Relaxed structures: Ba

Films of Ba with (111) faces were cut to different thicknesses. Each has the bulk's composition, and bare surfaces. The in-plane lattice was held at the bulk's, and all atoms relaxed.

The (111) surface of Ba (Fm-3m), 3.6 Å film, relaxed in r2SCAN (VASP):
1
Lattice="4.5616 0 0 -2.2808 3.9505 0 0 0 13" pbc="T T F"
Ba 0 2.634 6.5

The (111) surface of Ba (Fm-3m), 3.6 Å film, relaxed in PBEsol (VASP):
1
Lattice="4.3498 0 0 -2.1749 3.767 0 0 0 13" pbc="T T F"
Ba 0 2.511 6.5

The (111) surface of Ba (Fm-3m), 3.6 Å film, relaxed in LDA (GPAW):
1
Lattice="4.2384 0 0 -2.1192 3.6706 0 0 0 13" pbc="T T F"
Ba 0 2.447 6.5

The (111) surface of Ba (Fm-3m), 3.6 Å film, relaxed in MS2 (GPAW):
1
Lattice="4.5254 0 0 -2.2627 3.9191 0 0 0 13" pbc="T T F"
Ba 0 2.613 6.5

The (111) surface of Ba (Fm-3m), 7.1 Å film, relaxed in r2SCAN (VASP):
2
Lattice="4.5616 0 0 -2.2808 3.9505 0 0 0 16.5638" pbc="T T F"
Ba 0 2.634 6.521
Ba 2.281 1.317 10.042

The (111) surface of Ba (Fm-3m), 7.1 Å film, relaxed in PBEsol (VASP):
2
Lattice="4.3498 0 0 -2.1749 3.767 0 0 0 16.5638" pbc="T T F"
Ba 0 2.511 6.558
Ba 2.175 1.256 10.006

The (111) surface of Ba (Fm-3m), 7.1 Å film, relaxed in LDA (GPAW):
2
Lattice="4.2384 0 0 -2.1192 3.6706 0 0 0 16.5638" pbc="T T F"
Ba 0 2.447 6.58
Ba 2.119 1.224 9.984

The (111) surface of Ba (Fm-3m), 7.1 Å film, relaxed in MS2 (GPAW):
2
Lattice="4.5254 0 0 -2.2627 3.9191 0 0 0 16.5638" pbc="T T F"
Ba 0 2.613 6.529
Ba 2.263 1.306 10.035

The (111) surface of Ba (Fm-3m), 10.7 Å film, relaxed in r2SCAN (VASP):
3
Lattice="4.5616 0 0 -2.2808 3.9505 0 0 0 20.1276" pbc="T T F"
Ba 0 2.634 6.45
Ba 2.281 1.317 10.064
Ba 0 0 13.678

The (111) surface of Ba (Fm-3m), 10.7 Å film, relaxed in PBEsol (VASP):
3
Lattice="4.3498 0 0 -2.1749 3.767 0 0 0 20.1276" pbc="T T F"
Ba 0 2.511 6.56
Ba 2.175 1.256 10.064
Ba 0 0 13.568

The (111) surface of Ba (Fm-3m), 10.7 Å film, relaxed in LDA (GPAW):
3
Lattice="4.2384 0 0 -2.1192 3.6706 0 0 0 20.1276" pbc="T T F"
Ba 0 2.447 6.631
Ba 2.119 1.224 10.064
Ba 0 0 13.497

The (111) surface of Ba (Fm-3m), 10.7 Å film, relaxed in MS2 (GPAW):
3
Lattice="4.5254 0 0 -2.2627 3.9191 0 0 0 20.1276" pbc="T T F"
Ba 0 2.613 6.462
Ba 2.263 1.306 10.064
Ba 0 0 13.666

The (111) surface of Ba (Fm-3m), 14.3 Å film, relaxed in r2SCAN (VASP):
4
Lattice="4.5616 0 0 -2.2808 3.9505 0 0 0 23.6914" pbc="T T F"
Ba 0 2.634 6.376
Ba 2.281 1.317 9.984
Ba 0 0 13.707
Ba 0 2.634 17.315

The (111) surface of Ba (Fm-3m), 14.3 Å film, relaxed in PBEsol (VASP):
4
Lattice="4.3498 0 0 -2.1749 3.767 0 0 0 23.6914" pbc="T T F"
Ba 0 2.511 6.57
Ba 2.175 1.256 10.063
Ba 0 0 13.629
Ba 0 2.511 17.121

The (111) surface of Ba (Fm-3m), 14.3 Å film, relaxed in LDA (GPAW):
4
Lattice="4.2384 0 0 -2.1192 3.6706 0 0 0 23.6914" pbc="T T F"
Ba 0 2.447 6.683
Ba 2.119 1.224 10.108
Ba 0 0 13.583
Ba 0 2.447 17.008

The (111) surface of Ba (Fm-3m), 14.3 Å film, relaxed in MS2 (GPAW):
4
Lattice="4.5254 0 0 -2.2627 3.9191 0 0 0 23.6914" pbc="T T F"
Ba 0 2.613 6.409
Ba 2.263 1.306 9.994
Ba 0 0 13.698
Ba 0 2.613 17.282
